Relaxed structures: KGe3P3

Biaxial strain was applied to KGe3P3 in the (001) plane. Positive strain is tensile. The atoms and the rest of the lattice relaxed, so that the only stress is the imposed one.

KGe3P3 (Pmc21), relaxed in BLYP+D3 (SIESTA):
{"group": "Pmc2_1", "cell": {"a": 3.774, "b": 9.187, "c": 10.674}, "sites": [["Ge", "2a", 0, 0.0132, 0.3574], ["Ge", "2a", 0, 0.2558, 0.7812], ["Ge", "2b", 0.5, 0.1711, 0.0852], ["K", "2a", 0, 0.3922, 0.5015], ["P", "2a", 0, 0.2232, 0.2184], ["P", "2b", 0.5, 0.0692, 0.4963], ["P", "2b", 0.5, 0.3383, 0.9136]]}

KGe3P3 (Pmc21), -1.2% biaxial strain in the (001) plane, relaxed in LDA (GPAW):
{"group": "Pmc2_1", "cell": {"a": 3.57, "b": 8.808, "c": 10.47}, "sites": [["Ge", "2a", 0, 0.0132, 0.358], ["Ge", "2a", 0, 0.2567, 0.7831], ["Ge", "2b", 0.5, 0.1646, 0.085], ["K", "2a", 0, 0.3892, 0.4964], ["P", "2a", 0, 0.2221, 0.2181], ["P", "2b", 0.5, 0.0777, 0.4956], ["P", "2b", 0.5, 0.3344, 0.9173]]}

KGe3P3 (Pmc21), -1.2% biaxial strain in the (001) plane, relaxed in BLYP+D3 (SIESTA):
{"group": "Pmc2_1", "cell": {"a": 3.729, "b": 9.08, "c": 10.772}, "sites": [["Ge", "2a", 0, 0.0131, 0.356], ["Ge", "2a", 0, 0.2593, 0.7825], ["Ge", "2b", 0.5, 0.1716, 0.0846], ["K", "2a", 0, 0.3882, 0.5034], ["P", "2a", 0, 0.2251, 0.2176], ["P", "2b", 0.5, 0.0704, 0.4946], ["P", "2b", 0.5, 0.3412, 0.9148]]}

KGe3P3 (Pmc21), +1.2% biaxial strain in the (001) plane, relaxed in LDA (GPAW):
{"group": "Pmc2_1", "cell": {"a": 3.657, "b": 9.022, "c": 10.293}, "sites": [["Ge", "2a", 0, 0.0128, 0.3607], ["Ge", "2a", 0, 0.2507, 0.7817], ["Ge", "2b", 0.5, 0.1627, 0.0859], ["K", "2a", 0, 0.3935, 0.4919], ["P", "2a", 0, 0.2169, 0.2191], ["P", "2b", 0.5, 0.0757, 0.4984], ["P", "2b", 0.5, 0.3293, 0.9159]]}

KGe3P3 (Pmc21), +1.2% biaxial strain in the (001) plane, relaxed in BLYP+D3 (SIESTA):
{"group": "Pmc2_1", "cell": {"a": 3.82, "b": 9.301, "c": 10.56}, "sites": [["Ge", "2a", 0, 0.0137, 0.3591], ["Ge", "2a", 0, 0.2513, 0.7793], ["Ge", "2b", 0.5, 0.1709, 0.0858], ["K", "2a", 0, 0.3981, 0.4996], ["P", "2a", 0, 0.2217, 0.2196], ["P", "2b", 0.5, 0.0678, 0.4986], ["P", "2b", 0.5, 0.3349, 0.9116]]}

KGe3P3 (Pmc21), +2.4% biaxial strain in the (001) plane, relaxed in LDA (GPAW):
{"group": "Pmc2_1", "cell": {"a": 3.7, "b": 9.129, "c": 10.171}, "sites": [["Ge", "2a", 0, 0.0141, 0.3628], ["Ge", "2a", 0, 0.2456, 0.7795], ["Ge", "2b", 0.5, 0.1623, 0.0865], ["K", "2a", 0, 0.3985, 0.4901], ["P", "2a", 0, 0.2158, 0.2198], ["P", "2b", 0.5, 0.0751, 0.5014], ["P", "2b", 0.5, 0.3257, 0.9135]]}

KGe3P3 (Pmc21), +2.4% biaxial strain in the (001) plane, relaxed in BLYP+D3 (SIESTA):
{"group": "Pmc2_1", "cell": {"a": 3.865, "b": 9.411, "c": 10.429}, "sites": [["Ge", "2a", 0, 0.0146, 0.3612], ["Ge", "2a", 0, 0.2462, 0.7766], ["Ge", "2b", 0.5, 0.171, 0.0864], ["K", "2a", 0, 0.4047, 0.4981], ["P", "2a", 0, 0.2209, 0.221], ["P", "2b", 0.5, 0.0665, 0.5015], ["P", "2b", 0.5, 0.3314, 0.9088]]}

KGe3P3 (Pmc21), +2.4% biaxial strain in the (001) plane, other dimensions held, relaxed in LDA (GPAW):
{"group": "Pmc2_1", "cell": {"a": 3.7, "b": 9.129, "c": 10.389}, "sites": [["Ge", "2a", 0, 0.0079, 0.3589], ["Ge", "2a", 0, 0.2556, 0.7865], ["Ge", "2b", 0.5, 0.1604, 0.0857], ["K", "2a", 0, 0.3889, 0.4908], ["P", "2a", 0, 0.2095, 0.218], ["P", "2b", 0.5, 0.0725, 0.4933], ["P", "2b", 0.5, 0.33, 0.9204]]}

KGe3P3 (Pmc21), +2.4% biaxial strain in the (001) plane, other dimensions held, relaxed in BLYP+D3 (SIESTA):
{"group": "Pmc2_1", "cell": {"a": 3.865, "b": 9.411, "c": 10.67}, "sites": [["Ge", "2a", 0, 0.0121, 0.3585], ["Ge", "2a", 0, 0.2515, 0.7818], ["Ge", "2b", 0.5, 0.1681, 0.0853], ["K", "2a", 0, 0.3991, 0.5007], ["P", "2a", 0, 0.2166, 0.218], ["P", "2b", 0.5, 0.067, 0.4957], ["P", "2b", 0.5, 0.3327, 0.9136]]}
